Relaxed structures: InSbSeTe2

The In and Sb atoms of InSbSeTe2 were arranged in different patterns on the sites that they share. All patterns used one cell of 10 atoms with 4 of these sites, and the atoms and the lattice relaxed.

InSbSeTe2 (R-3m), R-3m order with 33% unlike pairs, relaxed in rev-vdW-DF2 (Quantum ESPRESSO):
{"group": "R-3m", "cell": {"a": 4.226, "c": 58.817}, "sites": [["In", "6c", 0, 0, 0.448], ["Sb", "6c", 0, 0, 0.0541], ["Se", "6c", 0, 0, 0.2487], ["Te", "6c", 0, 0, 0.1406], ["Te", "6c", 0, 0, 0.3577]]}

InSbSeTe2 (R3m), relaxed in r2SCAN+D3(BJ) (VASP):
{"group": "R3m", "cell": {"a": 4.183, "c": 29.796}, "sites": [["In", "3a", 0, 0, 0.1041], ["Sb", "3a", 0, 0, 0.8894], ["Se", "3a", 0, 0, 0.4947], ["Te", "3a", 0, 0, 0.2803], ["Te", "3a", 0, 0, 0.7194]]}

InSbSeTe2 (R3m), relaxed in rev-vdW-DF2 (Quantum ESPRESSO):
{"group": "R3m", "cell": {"a": 4.221, "c": 29.276}, "sites": [["In", "3a", 0, 0, 0.8971], ["Sb", "3a", 0, 0, 0.1092], ["Se", "3a", 0, 0, 0.5055], ["Te", "3a", 0, 0, 0.2837], ["Te", "3a", 0, 0, 0.7166]]}

InSbSeTe2 (R-3m), R-3m order with 0% unlike pairs, relaxed in r2SCAN+D3(BJ) (VASP):
{"group": "R-3m", "cell": {"a": 4.172, "c": 59.566}, "sites": [["In", "6c", 0, 0, 0.3033], ["Sb", "6c", 0, 0, 0.1969], ["Se", "3a", 0, 0, 0], ["Se", "3b", 0, 0, 0.5], ["Te", "6c", 0, 0, 0.1072], ["Te", "6c", 0, 0, 0.389]]}

InSbSeTe2 (R-3m), R-3m order with 0% unlike pairs, relaxed in rev-vdW-DF2 (Quantum ESPRESSO):
{"group": "R-3m", "cell": {"a": 4.213, "c": 58.241}, "sites": [["In", "6c", 0, 0, 0.3027], ["Sb", "6c", 0, 0, 0.1978], ["Se", "3a", 0, 0, 0], ["Se", "3b", 0, 0, 0.5], ["Te", "6c", 0, 0, 0.1053], ["Te", "6c", 0, 0, 0.3908]]}
